Relaxed structures from a DFT study of interstitial Cr in AlN (P63mc)

They can include metastable forms and reference structures, such as a clean host or a free molecule. Learned potentials proposed many of the starting structures, and made any amorphous part.

A periodic cell (Al32CrN32, charge +4, atomic moments summing to 1.8 μB), relaxed in r2SCAN:
65
Lattice="7.7677 2.6908 -4.9791 -1.5535 8.0724 -4.9791 7.7677 2.6908 4.9791" pbc="T T T"
N 4.694 9.893 -8.025
N 7.671 9.902 -7.996
Al 6.161 8.776 -7.623
N 4.649 6.3 -5.583
N 3.138 8.95 -5.597
N 6.242 9.077 -5.634
N 7.755 6.296 -5.536
N 9.334 8.943 -5.54
N 10.837 11.649 -5.536
Al 7.661 4.517 -5.04
Al 3.091 7.172 -4.964
Al 6.194 7.162 -4.972
Al 9.343 7.154 -4.96
Al 10.884 9.844 -4.969
Al 12.394 12.55 -4.989
Al 4.606 9.812 -4.895
Al 7.876 9.746 -4.8
Al 9.434 3.66 -3.347
N 10.971 4.533 -3.164
N 1.493 4.507 -3.067
N 4.547 4.54 -3.135
N 9.317 7.147 -3.072
N 12.438 7.144 -3.1
N 3.057 7.197 -3.071
N 6.206 7.172 -3.087
N 13.966 9.751 -3.114
N 10.877 9.85 -3.078
N 7.743 4.403 -3.027
N 4.665 9.847 -3.043
N 7.771 9.849 -2.958
Al 6.014 3.65 -2.651
Al 3.042 3.615 -2.513
Al 4.613 6.311 -2.507
Al 7.768 6.279 -2.468
Al 10.871 6.269 -2.491
Al 9.357 8.929 -2.451
Al 12.401 8.924 -2.495
Al 3.096 8.961 -2.458
Al 10.873 11.628 -2.495
Al -0.004 3.589 -2.445
Al 1.542 6.284 -2.447
Al 6.193 8.94 -2.444
Cr 7.971 2.811 -1.56
N 6.325 3.541 -0.657
N 3.133 3.613 -0.634
N 10.83 6.25 -0.595
N 4.657 6.26 -0.619
N 7.755 6.288 -0.582
N 13.925 6.271 -0.556
N 9.317 8.957 -0.56
N 9.216 3.518 -0.477
N 6.173 8.942 -0.546
N 1.558 0.905 -0.391
Al 3.237 1.866 -0.095
Al 7.744 9.768 -0.061
Al 4.647 4.506 -0.009
Al 10.879 4.493 0.036
Al 6.183 7.135 -0.03
Al 9.305 7.175 0.018
Al 12.356 7.198 -0.042
Al 7.723 4.628 0.172
N 10.851 4.476 1.939
N 7.771 4.463 2.015
Al 6.183 3.559 2.525
Al 9.331 3.574 2.572

A periodic cell (Al32CrN32, charge +2, atomic moments summing to 1.7 μB), relaxed in r2SCAN:
65
Lattice="7.7677 2.6908 -4.9791 -1.5535 8.0724 -4.9791 7.7677 2.6908 4.9791" pbc="T T T"
Cr 6.237 10.766 -9.152
N 4.681 9.874 -8.074
N 7.744 9.897 -8.07
Al 6.211 8.899 -7.377
Al 3.117 8.97 -7.441
N 7.778 6.425 -5.602
N 9.31 8.992 -5.559
N 10.768 11.603 -5.602
N 4.716 6.276 -5.546
N 3.121 8.974 -5.544
N 6.206 9.002 -5.516
Al 7.798 4.726 -5.087
Al 12.251 12.435 -5.088
Al 3.17 7.171 -4.97
Al 9.352 7.221 -4.965
Al 10.866 9.842 -4.965
Al 4.679 4.492 -4.937
Al 6.213 7.221 -4.933
Al 4.656 9.891 -4.931
Al 7.771 9.882 -4.938
N 1.571 4.51 -3.082
N 4.661 4.501 -3.052
N 7.785 4.488 -3.095
N 10.892 4.505 -3.071
N 3.108 7.173 -3.082
N 9.341 7.167 -3.073
N 10.907 9.879 -3.073
N 13.988 9.866 -3.07
N 6.229 7.186 -3.037
N 12.455 7.177 -3.041
N 4.663 9.869 -3.018
N 7.792 9.868 -3.024
Al 0.02 3.636 -2.516
Al 3.113 3.605 -2.465
Al 1.563 6.29 -2.478
Al 4.663 6.289 -2.465
Al 7.787 6.294 -2.462
Al 10.903 6.288 -2.467
Al 3.089 8.953 -2.516
Al 6.228 8.979 -2.473
Al 9.375 8.955 -2.517
Al 12.449 8.966 -2.467
Al 6.172 3.628 -2.424
Al 9.395 3.651 -2.4
N 3.111 3.603 -0.569
N 4.665 6.293 -0.57
N 7.786 6.289 -0.564
N 10.921 6.258 -0.567
N 9.44 8.917 -0.628
N 1.53 0.898 -0.533
N 6.217 3.603 -0.549
N 9.303 3.604 -0.539
N 14.054 6.254 -0.51
N 6.216 9.013 -0.533
Al 7.954 9.775 -0.133
Al 3.124 1.816 0.024
Al 4.663 4.5 0.034
Al 7.759 4.502 0.048
Al 10.849 4.488 0.045
Al 9.372 7.148 0.009
Al 6.218 7.174 0.025
N 10.887 4.492 1.941
N 7.782 4.507 1.96
Al 6.235 3.593 2.517
Al 9.334 3.595 2.505

A periodic cell (Al32CrN32, charge +2, atomic moments summing to 3.3 μB), relaxed in r2SCAN:
65
Lattice="7.7677 2.6908 -4.9791 -1.5535 8.0724 -4.9791 7.7677 2.6908 4.9791" pbc="T T T"
N 4.614 9.831 -8.055
N 7.726 9.896 -8.081
Al 6.182 8.871 -7.367
N 4.702 6.264 -5.556
N 7.772 6.394 -5.613
N 9.298 8.979 -5.576
N 10.761 11.592 -5.623
N 3.115 8.96 -5.546
N 6.199 8.983 -5.515
Al 7.831 4.672 -5.148
Al 12.253 12.42 -5.127
Al 3.154 7.158 -4.979
Al 9.339 7.207 -4.979
Al 10.851 9.834 -4.977
Al 4.671 4.484 -4.943
Al 6.209 7.192 -4.941
Al 4.646 9.872 -4.935
Al 7.764 9.867 -4.949
Cr 7.714 2.7 -4.034
N 1.552 4.502 -3.095
N 4.638 4.501 -3.055
N 7.777 4.493 -3.093
N 10.882 4.501 -3.085
N 3.092 7.164 -3.093
N 6.215 7.174 -3.051
N 9.328 7.157 -3.086
N 10.884 9.858 -3.085
N 13.973 9.854 -3.08
N 12.443 7.169 -3.042
N 4.654 9.859 -3.025
N 7.782 9.858 -3.045
Al 3.092 3.598 -2.478
Al 1.549 6.28 -2.492
Al 4.646 6.289 -2.472
Al 7.774 6.293 -2.473
Al 10.89 6.282 -2.477
Al 3.078 8.944 -2.534
Al 9.356 8.941 -2.526
Al 6.222 8.967 -2.491
Al 12.432 8.957 -2.475
Al 10.844 11.632 -2.462
Al 6.113 3.628 -2.382
Al 9.397 3.654 -2.393
N 1.586 0.909 -0.616
N 3.108 3.602 -0.581
N 4.657 6.289 -0.576
N 7.775 6.278 -0.576
N 10.909 6.257 -0.58
N 9.418 8.915 -0.636
N 6.222 9 -0.562
N 6.201 3.594 -0.533
N 9.298 3.595 -0.539
N 14.048 6.239 -0.507
Al 7.933 9.811 -0.173
Al 3.128 1.813 0.002
Al 4.647 4.502 0.04
Al 7.751 4.496 0.041
Al 10.852 4.486 0.029
Al 9.355 7.146 -0.003
Al 6.215 7.171 0.011
N 7.768 4.495 1.949
N 10.881 4.494 1.911
Al 6.224 3.582 2.507
Al 9.339 3.592 2.464
Al 7.773 6.314 2.452

A periodic cell (Al32CrN32), relaxed in r2SCAN:
65
Lattice="7.7677 2.6908 -4.9791 -1.5535 8.0724 -4.9791 7.7677 2.6908 4.9791" pbc="T T T"
Cr 6.216 10.76 -9.014
N 4.54 9.807 -8.072
N 7.889 9.799 -8.073
Al 3.073 8.945 -7.423
Al 6.211 9.011 -7.433
N 7.774 6.388 -5.598
N 10.787 11.604 -5.597
N 4.696 6.274 -5.535
N 3.097 8.956 -5.516
N 6.202 8.995 -5.536
N 9.327 8.967 -5.527
Al 7.763 4.674 -5.016
Al 10.873 9.845 -4.95
Al 7.764 9.871 -4.951
Al 12.267 12.471 -5.015
Al 4.672 4.481 -4.921
Al 3.15 7.158 -4.949
Al 6.214 7.217 -4.945
Al 9.341 7.19 -4.949
Al 4.651 9.876 -4.941
N 1.59 4.47 -3.061
N 7.76 4.619 -3.094
N 3.141 7.154 -3.061
N 9.336 7.178 -3.059
N 10.882 9.856 -3.06
N 4.676 4.477 -3.03
N 10.855 4.481 -3.045
N 6.218 7.21 -3.04
N 12.43 7.177 -3.038
N 4.644 9.871 -3.029
N 7.771 9.867 -3.035
N 13.976 9.889 -3.045
Al 0.006 3.632 -2.503
Al 3.129 3.573 -2.454
Al 9.286 3.571 -2.453
Al 1.6 6.255 -2.451
Al 4.688 6.27 -2.454
Al 10.878 6.267 -2.457
Al 3.073 8.945 -2.503
Al 9.347 8.957 -2.501
Al 12.442 8.975 -2.457
Al 6.246 3.572 -2.448
Al 7.773 6.32 -2.445
Al 6.208 8.988 -2.444
N 3.113 3.582 -0.554
N 6.211 3.59 -0.552
N 9.294 3.588 -0.556
N 4.669 6.279 -0.555
N 10.9 6.253 -0.555
N 9.416 8.916 -0.619
N 1.534 0.889 -0.526
N 7.776 6.296 -0.538
N 13.999 6.272 -0.523
N 6.213 8.991 -0.528
Al 4.664 4.485 0.037
Al 7.755 4.491 0.037
Al 10.841 4.467 0.034
Al 9.36 7.149 0.03
Al 7.929 9.775 -0.034
Al 3.095 1.791 0.052
Al 6.213 7.188 0.051
N 7.757 4.499 1.949
N 10.848 4.469 1.939
Al 6.21 3.592 2.538
Al 9.303 3.587 2.536

A periodic cell (Al32CrN32, charge -2), relaxed in r2SCAN:
65
Lattice="7.7677 2.6908 -4.9791 -1.5535 8.0724 -4.9791 7.7677 2.6908 4.9791" pbc="T T T"
Cr 6.814 10.296 -8.45
N 4.637 9.851 -7.984
Al 3.103 8.97 -7.431
Al 6.066 8.767 -7.165
N 7.757 6.214 -5.499
N 4.645 6.296 -5.515
N 3.08 8.99 -5.525
N 9.303 8.988 -5.536
N 10.872 11.728 -5.542
N 6.121 8.884 -5.313
Al 7.707 9.925 -5.101
Al 3.096 7.197 -4.961
Al 9.306 7.153 -5.005
Al 10.883 9.925 -5.006
Al 7.771 4.329 -4.911
Al 4.609 4.519 -4.923
Al 6.213 7.074 -4.872
Al 4.596 9.901 -4.918
Al 12.47 12.66 -4.948
N 0.257 6.334 -3.873
N 9.298 7.164 -3.121
N 12.373 7.203 -3.053
N 4.595 9.919 -3.063
N 7.756 9.882 -3.079
N 10.909 9.913 -3.138
N 4.691 4.489 -3.018
N 7.792 4.512 -2.992
N 10.898 4.585 -3.01
N 6.204 7.139 -3.018
N 3.091 7.19 -3.046
N 13.926 9.768 -2.973
N 1.604 4.396 -2.921
Al 9.374 8.966 -2.679
Al 6.146 8.973 -2.604
Al 1.442 6.318 -2.499
Al -0.003 3.565 -2.405
Al 3.153 3.576 -2.41
Al 6.263 3.579 -2.409
Al 4.649 6.283 -2.427
Al 7.772 6.3 -2.428
Al 10.837 6.349 -2.412
Al 3.081 9.001 -2.448
Al 12.371 8.95 -2.435
Al 9.409 3.729 -2.228
N 9.522 8.963 -0.867
N 1.602 0.938 -0.722
N 6.134 9.008 -0.74
N 13.877 6.353 -0.609
Al 7.879 9.801 -0.556
N 3.133 3.593 -0.531
N 6.209 3.624 -0.52
N 4.674 6.323 -0.545
N 7.748 6.362 -0.53
N 10.808 6.368 -0.512
N 9.336 3.739 -0.351
Al 4.644 4.533 0.047
Al 3.07 1.796 0.059
Al 7.733 4.585 0.068
Al 10.917 4.598 0.086
Al 6.242 7.314 0.097
Al 9.207 7.382 0.158
N 7.711 4.499 1.934
N 10.93 4.51 1.943
Al 9.322 3.652 2.383
Al 6.156 3.628 2.515

A periodic cell (Al32CrN32, charge -4), relaxed in r2SCAN:
65
Lattice="7.7677 2.6908 -4.9791 -1.5535 8.0724 -4.9791 7.7677 2.6908 4.9791" pbc="T T T"
Cr 6.188 10.378 -8.295
N 4.378 10.122 -7.728
Al 3.044 9.001 -7.422
Al 6.449 8.533 -7.287
N 7.888 9.765 -7.2
N 10.909 11.701 -5.591
N 7.84 6.162 -5.477
N 4.591 6.26 -5.526
N 3.053 8.948 -5.538
N 6.168 8.829 -5.389
N 9.527 8.877 -5.427
Al 7.841 9.865 -5.26
Al 12.641 12.57 -5.153
Al 4.623 9.9 -5.142
Al 4.648 4.486 -4.955
Al 6.228 7.01 -4.969
Al 3.055 7.183 -4.95
Al 7.827 4.179 -4.876
Al 9.35 7.115 -4.901
Al 10.961 9.93 -4.912
N 7.844 9.875 -3.302
N 4.595 9.915 -3.235
N 10.875 4.519 -3.075
N 6.212 7.101 -3.146
N 3.111 7.202 -3.053
N 12.332 7.177 -3.075
N 1.567 4.455 -3.024
N 4.582 4.605 -3.049
N 9.3 7.174 -3.016
N 10.904 9.902 -3.024
N 7.685 4.559 -2.901
Al 6.222 8.978 -2.909
N 14.04 9.518 -2.889
Al 3.132 3.57 -2.465
Al 3.126 9.011 -2.514
Al 9.299 8.999 -2.519
Al 0.093 3.407 -2.375
Al 9.363 3.596 -2.44
Al 7.723 6.325 -2.399
Al 10.837 6.284 -2.444
Al 4.682 6.372 -2.423
Al 12.392 8.911 -2.416
Al 6.089 3.781 -2.329
Al 1.674 6.216 -2.331
N 6.224 8.935 -1.121
N 1.645 0.995 -0.877
N 13.888 6.352 -0.728
N 3.15 3.583 -0.569
N 10.843 6.333 -0.56
N 9.285 9.017 -0.602
N 6.183 3.711 -0.47
N 9.34 3.732 -0.531
N 4.73 6.372 -0.526
N 7.735 6.399 -0.511
Al 7.55 9.964 -0.188
Al 3.069 1.772 -0.015
Al 10.92 4.538 -0.013
Al 7.765 4.59 -0.009
Al 9.28 7.25 0.047
Al 4.633 4.579 0.051
Al 6.244 7.506 0.148
N 7.777 4.423 1.843
N 10.886 4.521 1.835
Al 9.349 3.563 2.289
Al 6.18 3.608 2.396

A periodic cell (Al32CrN32, charge -4, atomic moments summing to 1.1 μB), relaxed in r2SCAN:
65
Lattice="7.7677 2.6908 -4.9791 -1.5535 8.0724 -4.9791 7.7677 2.6908 4.9791" pbc="T T T"
N 7.957 9.758 -8.074
N 4.62 9.82 -7.951
Al 3.106 8.975 -7.437
Al 6.262 8.987 -7.408
N 7.803 6.284 -5.715
N 4.561 6.325 -5.629
N 10.94 11.672 -5.556
N 6.256 8.877 -5.522
N 9.378 8.92 -5.538
N 3.034 8.951 -5.548
Al 7.344 4.469 -5.146
Al 4.652 9.8 -5.079
Al 6.217 6.986 -4.974
Al 9.29 7.116 -4.981
Al 3.071 7.188 -4.967
Al 7.802 9.8 -4.959
Al 10.892 9.896 -4.978
Al 12.533 12.728 -5.026
Al 4.795 4.535 -4.943
Cr 7.906 2.914 -3.626
N 12.331 7.263 -3.198
N 4.679 9.807 -3.214
N 1.599 4.47 -3.066
N 3.153 7.187 -3.067
N 6.239 7.162 -3.082
N 9.319 7.178 -3.076
N 7.774 9.837 -3.076
N 10.84 9.891 -3.101
N 13.947 9.881 -3.084
N 4.562 4.505 -2.988
N 10.951 4.521 -3.023
Al 6.2 8.952 -2.569
Al 6.19 3.694 -2.46
Al 1.635 6.237 -2.455
Al 4.692 6.286 -2.49
Al 3.174 8.997 -2.47
Al 9.329 8.968 -2.503
Al 12.392 9.002 -2.514
Al 3.083 3.547 -2.446
Al 10.906 6.306 -2.442
Al 7.781 6.364 -2.354
Al 9.473 3.6 -2.276
N 7.87 4.603 -2.214
N 13.691 6.213 -1.062
N 6.189 8.887 -0.729
N 1.522 0.846 -0.62
N 3.055 3.534 -0.568
N 4.654 6.285 -0.604
N 9.338 8.961 -0.623
N 6.115 3.546 -0.497
N 10.881 6.298 -0.544
N 9.494 3.505 -0.423
N 7.774 6.436 -0.441
Al 7.806 4.5 -0.277
Al 4.584 4.487 -0.057
Al 7.732 9.787 -0.067
Al 6.179 7.213 0.017
Al 9.361 7.209 0.046
Al 3.011 1.748 0.052
Al 10.967 4.504 0.061
N 7.774 4.487 1.747
N 10.872 4.473 1.941
Al 6.155 3.59 2.148
Al 7.768 6.272 2.37
Al 9.274 3.583 2.463

A periodic cell (Al32CrN32, charge -4, atomic moments summing to 2.7 μB), relaxed in r2SCAN:
65
Lattice="7.7677 2.6908 -4.9791 -1.5535 8.0724 -4.9791 7.7677 2.6908 4.9791" pbc="T T T"
Cr 6.111 10.361 -8.186
Al 3.286 9.046 -7.53
N 7.839 9.837 -7.216
Al 6.34 8.518 -7.102
N 10.787 11.691 -5.702
N 3.131 8.976 -5.608
N 4.627 6.238 -5.517
N 7.866 6.157 -5.48
N 9.545 8.91 -5.432
N 6.326 8.77 -5.181
Al 4.737 9.848 -5.165
Al 7.899 9.873 -5.175
Al 12.45 12.518 -5.132
Al 3.077 7.19 -4.998
Al 7.821 4.252 -4.941
Al 4.677 4.432 -4.932
Al 6.261 6.95 -4.891
Al 9.367 7.141 -4.899
Al 11.046 9.976 -4.881
N 5.704 2.335 -3.43
N 4.605 9.909 -3.254
N 7.861 9.883 -3.219
N 10.842 4.512 -3.132
N 6.224 7.049 -3.072
N 3.092 7.222 -3.1
N 12.363 7.159 -3.088
N 1.552 4.483 -3.013
N 7.757 4.511 -2.972
N 4.527 4.665 -3.041
N 9.31 7.174 -3.006
N 10.899 9.874 -2.984
Al 6.23 8.954 -2.903
N 14.064 9.541 -2.889
Al 3.102 9.016 -2.576
Al 3.116 3.584 -2.472
Al 10.856 6.28 -2.453
Al 9.313 9.005 -2.481
Al 0.098 3.425 -2.388
Al 6.043 3.815 -2.414
Al 7.752 6.305 -2.376
Al 4.639 6.386 -2.415
Al 12.414 8.913 -2.419
Al 9.405 3.648 -2.326
Al 1.653 6.26 -2.337
N 6.135 8.958 -1.077
N 1.642 0.932 -0.765
N 13.951 6.355 -0.75
N 3.139 3.576 -0.579
N 6.193 3.663 -0.553
N 4.713 6.284 -0.562
N 10.846 6.328 -0.559
N 9.258 9.016 -0.563
N 9.335 3.742 -0.471
N 7.721 6.379 -0.499
Al 7.491 9.887 -0.182
Al 3.119 1.774 -0.072
Al 4.638 4.533 0.027
Al 10.923 4.549 0.049
Al 7.749 4.578 0.02
Al 9.269 7.242 0.061
Al 6.102 7.484 0.179
N 7.801 4.417 1.869
N 10.892 4.506 1.904
Al 6.206 3.589 2.396
Al 9.378 3.555 2.371

A periodic cell (Al32CrN32, charge +6), relaxed in r2SCAN:
65
Lattice="7.7677 2.6908 -4.9791 -1.5535 8.0724 -4.9791 7.7677 2.6908 4.9791" pbc="T T T"
Cr 6.185 10.574 -8.834
N 4.819 9.905 -8.016
N 7.562 9.903 -8.023
Al 6.192 8.742 -7.168
Al 12.29 12.518 -5.725
N 7.746 6.367 -5.576
N 9.277 8.989 -5.553
N 10.764 11.611 -5.618
N 4.678 6.254 -5.544
N 3.109 8.969 -5.54
N 6.186 8.978 -5.352
Al 7.761 4.625 -5.196
Al 3.123 7.142 -4.983
Al 9.321 7.185 -4.983
Al 10.865 9.867 -4.977
Al 4.63 4.477 -4.936
Al 6.181 7.123 -4.898
Al 4.598 9.878 -4.866
Al 7.786 9.873 -4.872
N 7.743 4.264 -3.166
N 1.527 4.496 -3.088
N 10.834 4.486 -3.086
N 3.056 7.145 -3.1
N 9.317 7.119 -3.096
N 12.406 7.176 -3.052
N 10.916 9.886 -3.089
N 4.624 4.496 -3.048
N 6.195 7.13 -3.023
N 13.968 9.845 -3.042
N 4.608 9.86 -2.874
N 7.801 9.859 -2.886
Al 6.206 8.918 -2.613
Al 9.449 8.887 -2.552
Al 0.004 3.623 -2.497
Al 3.075 3.604 -2.462
Al 1.584 6.229 -2.466
Al 7.77 6.345 -2.453
Al 10.879 6.272 -2.461
Al 2.974 8.889 -2.544
Al 12.419 8.945 -2.454
Al 4.608 6.282 -2.449
Al 10.812 11.617 -2.448
Al 6.067 3.708 -2.311
Al 9.401 3.703 -2.312
N 9.407 8.902 -0.654
Al 7.889 9.825 -0.736
N 1.493 0.882 -0.554
N 3.082 3.587 -0.581
N 4.648 6.301 -0.571
N 7.747 6.27 -0.587
N 10.885 6.252 -0.573
N 6.188 3.585 -0.484
N 9.288 3.587 -0.484
N 14.03 6.259 -0.527
N 6.204 9.07 -0.495
Al 3.092 1.812 0.01
Al 4.594 4.518 0.043
Al 9.336 7.15 0.002
Al 7.738 4.512 0.065
Al 10.882 4.504 0.051
Al 6.188 7.17 0.051
N 10.894 4.499 1.936
N 7.759 4.514 1.953
Al 9.322 3.664 2.443
Al 6.196 3.671 2.454

A periodic cell (Al32CrN32, charge +6, atomic moments summing to 1.7 μB), relaxed in r2SCAN:
65
Lattice="7.7677 2.6908 -4.9791 -1.5535 8.0724 -4.9791 7.7677 2.6908 4.9791" pbc="T T T"
Cr 6.502 10.596 -8.976
N 4.812 9.929 -8.14
N 7.672 9.922 -7.986
Al 6.098 8.796 -7.254
N 7.753 6.379 -5.586
N 3.107 8.97 -5.575
N 10.778 11.622 -5.587
N 4.691 6.271 -5.545
N 9.293 8.986 -5.528
N 6.193 8.992 -5.437
Al 7.713 4.651 -5.152
Al 12.254 12.523 -5.158
Al 4.647 4.492 -4.955
Al 3.133 7.168 -4.989
Al 9.322 7.181 -4.993
Al 10.871 9.863 -4.993
Al 6.197 7.173 -4.922
Al 4.612 9.898 -4.917
Al 7.767 9.868 -4.895
N 7.789 4.328 -3.159
N 1.544 4.51 -3.084
N 10.878 4.489 -3.066
N 9.334 7.107 -3.099
N 3.081 7.171 -3.084
N 12.424 7.178 -3.053
N 10.941 9.89 -3.098
N 13.981 9.861 -3.064
N 4.648 4.493 -3.046
N 6.207 7.153 -3.033
N 4.619 9.871 -3.015
N 7.794 9.852 -2.886
Al 6.133 8.941 -2.564
Al 9.476 8.879 -2.601
Al 0.002 3.633 -2.504
Al 3.093 3.609 -2.477
Al 4.636 6.281 -2.476
Al 7.769 6.301 -2.481
Al 10.903 6.273 -2.475
Al 3.067 8.945 -2.505
Al 12.447 8.948 -2.475
Al 10.857 11.648 -2.482
Al 6.14 3.633 -2.396
Al 1.613 6.244 -2.444
Al 9.411 3.777 -2.278
Al 7.919 9.78 -0.888
N 9.448 8.897 -0.685
N 3.089 3.576 -0.571
N 4.661 6.3 -0.571
N 7.766 6.28 -0.595
N 10.896 6.257 -0.566
N 1.463 0.832 -0.505
N 6.195 3.599 -0.543
N 9.291 3.595 -0.46
N 14.005 6.266 -0.546
N 6.225 9.085 -0.5
Al 3.108 1.792 0.028
Al 4.636 4.499 0.015
Al 6.215 7.178 0.029
Al 9.34 7.157 -0.01
Al 7.717 4.512 0.061
Al 10.867 4.502 0.056
N 10.893 4.503 1.947
N 7.742 4.519 1.961
Al 9.305 3.675 2.416
Al 6.198 3.598 2.49

A periodic cell (Al32CrN32, charge -3, atomic moments summing to 0.9 μB), relaxed in r2SCAN:
65
Lattice="7.7677 2.6908 -4.9791 -1.5535 8.0724 -4.9791 7.7677 2.6908 4.9791" pbc="T T T"
Cr 6.861 10.331 -8.312
N 4.657 9.841 -7.956
Al 3.105 8.979 -7.433
Al 6.055 8.735 -7.136
N 7.768 6.187 -5.489
N 4.618 6.286 -5.523
N 3.078 8.99 -5.534
N 9.331 8.972 -5.51
N 10.903 11.737 -5.526
N 6.099 8.85 -5.275
Al 7.713 9.928 -5.188
Al 3.068 7.199 -4.967
Al 9.308 7.155 -4.993
Al 10.888 9.925 -4.994
Al 7.806 4.244 -4.883
Al 4.613 4.513 -4.923
Al 6.21 7.028 -4.886
Al 4.587 9.899 -4.925
Al 12.602 12.66 -4.943
N 0.122 6.254 -3.88
N 6.21 7.081 -3.052
N 3.087 7.198 -3.056
N 9.296 7.173 -3.104
N 12.379 7.209 -3.055
N 4.593 9.928 -3.084
N 7.749 9.891 -3.139
N 10.897 9.913 -3.117
N 4.691 4.487 -3.017
N 10.943 4.629 -3.021
N 13.916 9.752 -2.96
N 1.588 4.427 -2.915
N 7.827 4.487 -2.941
Al 6.153 8.94 -2.712
Al 9.338 8.986 -2.662
Al 1.358 6.419 -2.491
Al 0.003 3.559 -2.392
Al 3.138 3.597 -2.411
Al 6.263 3.582 -2.401
Al 4.642 6.286 -2.423
Al 7.777 6.284 -2.422
Al 10.842 6.373 -2.406
Al 12.36 8.946 -2.438
Al 3.1 9.006 -2.435
Al 9.518 3.745 -2.199
N 6.099 8.912 -0.882
N 1.633 0.963 -0.773
N 9.44 9.007 -0.836
N 13.878 6.354 -0.613
N 3.136 3.599 -0.533
N 6.209 3.623 -0.517
N 4.678 6.319 -0.539
N 7.751 6.351 -0.531
N 10.803 6.388 -0.509
Al 7.739 9.833 -0.522
N 9.359 3.772 -0.33
Al 3.078 1.802 0.046
Al 4.645 4.537 0.048
Al 7.741 4.586 0.062
Al 10.95 4.616 0.09
Al 6.271 7.33 0.094
Al 9.167 7.409 0.175
N 7.711 4.502 1.925
N 10.946 4.533 1.937
Al 9.334 3.648 2.338
Al 6.162 3.625 2.515

A periodic cell (Al32CrN32, charge -3, atomic moments summing to 2.1 μB), relaxed in r2SCAN:
65
Lattice="7.7677 2.6908 -4.9791 -1.5535 8.0724 -4.9791 7.7677 2.6908 4.9791" pbc="T T T"
Cr 6.826 10.411 -8.251
N 4.654 9.831 -8.006
Al 3.107 8.967 -7.441
Al 6.12 8.703 -7.191
N 7.77 6.219 -5.493
N 4.611 6.27 -5.505
N 3.083 8.989 -5.543
N 9.333 8.97 -5.537
N 10.874 11.717 -5.544
N 6.091 8.846 -5.318
Al 7.71 9.92 -5.222
Al 3.071 7.2 -4.956
Al 9.321 7.177 -4.992
Al 10.882 9.902 -4.994
Al 12.506 12.606 -4.982
Al 7.825 4.356 -4.933
Al 4.624 4.506 -4.907
Al 6.197 7.051 -4.89
Al 4.599 9.891 -4.934
N -0.052 6.085 -3.821
N 7.748 9.893 -3.186
N 3.078 7.191 -3.056
N 9.296 7.181 -3.093
N 4.609 9.923 -3.086
N 10.877 9.896 -3.107
N 4.691 4.49 -3.009
N 7.824 4.468 -2.975
N 10.993 4.666 -3.032
N 6.212 7.1 -3.047
N 12.394 7.201 -3.043
N 1.607 4.412 -2.93
N 13.888 9.692 -2.921
Al 6.178 8.961 -2.68
Al 9.306 8.997 -2.627
Al 1.303 6.415 -2.524
Al 3.113 8.996 -2.455
Al 0.011 3.561 -2.408
Al 3.144 3.589 -2.405
Al 6.24 3.582 -2.413
Al 4.645 6.295 -2.408
Al 7.773 6.278 -2.427
Al 10.854 6.387 -2.407
Al 12.335 8.93 -2.417
Al 9.601 3.766 -2.246
N 6.105 8.974 -0.851
N 1.612 0.994 -0.793
N 9.41 9.023 -0.785
N 13.924 6.335 -0.579
N 3.144 3.605 -0.527
N 6.213 3.615 -0.531
N 4.7 6.337 -0.524
N 7.759 6.343 -0.543
N 10.821 6.385 -0.513
N 9.36 3.772 -0.377
Al 7.757 9.873 -0.353
Al 3.08 1.798 0.045
Al 7.744 4.579 0.046
Al 4.66 4.549 0.054
Al 10.935 4.612 0.085
Al 6.345 7.393 0.162
Al 9.18 7.381 0.17
N 7.717 4.497 1.913
N 10.947 4.523 1.929
Al 9.332 3.631 2.328
Al 6.177 3.619 2.518

A periodic cell (Al32CrN32, charge -3, atomic moments summing to 3.4 μB), relaxed in r2SCAN:
65
Lattice="7.7677 2.6908 -4.9791 -1.5535 8.0724 -4.9791 7.7677 2.6908 4.9791" pbc="T T T"
Cr 6.854 10.711 -8.628
N 4.65 9.838 -8.026
Al 3.123 8.967 -7.418
Al 6.41 8.876 -7.29
N 4.644 6.27 -5.512
N 7.763 6.295 -5.524
N 3.056 8.973 -5.523
N 10.857 11.709 -5.516
N 9.399 8.958 -5.388
N 6.09 8.931 -5.328
Al 7.753 9.858 -5.13
Al 7.715 4.528 -5.013
Al 3.091 7.175 -4.951
Al 9.333 7.166 -4.965
Al 10.925 9.908 -4.963
Al 12.441 12.588 -4.973
Al 4.622 4.506 -4.899
Al 6.189 7.135 -4.927
Al 4.573 9.897 -4.928
N -0.044 6.254 -3.871
N 7.759 4.521 -3.06
N 3.099 7.15 -3.064
N 6.205 7.113 -3.069
N 9.303 7.146 -3.082
N 4.555 9.921 -3.07
N 10.917 9.912 -3.085
N 1.623 4.437 -2.977
N 4.687 4.469 -3.004
N 10.947 4.639 -3.016
N 12.384 7.22 -3.038
N 13.902 9.786 -2.966
N 7.749 9.868 -3.031
Al 6.111 8.952 -2.684
Al 9.377 8.961 -2.675
Al 1.283 6.402 -2.467
Al 3.134 3.59 -2.404
Al 6.258 3.561 -2.416
Al 0.002 3.675 -2.432
Al 4.65 6.276 -2.425
Al 7.765 6.279 -2.44
Al 10.856 6.352 -2.401
Al 3.044 8.946 -2.436
Al 12.387 8.971 -2.421
Al 9.657 3.565 -2.159
N 9.49 8.938 -0.823
N 6.049 8.961 -0.846
N 1.517 0.886 -0.632
N 13.911 6.33 -0.582
Al 7.803 9.671 -0.581
N 3.125 3.574 -0.526
N 6.206 3.62 -0.524
N 4.71 6.322 -0.537
N 7.762 6.328 -0.541
N 10.839 6.333 -0.502
N 9.329 3.71 -0.317
Al 3.05 1.773 0.087
Al 4.645 4.538 0.052
Al 7.733 4.563 0.084
Al 10.909 4.566 0.128
Al 9.248 7.313 0.128
Al 6.305 7.364 0.134
N 7.711 4.531 1.973
N 10.906 4.499 1.992
Al 9.298 3.63 2.426
Al 6.153 3.619 2.517
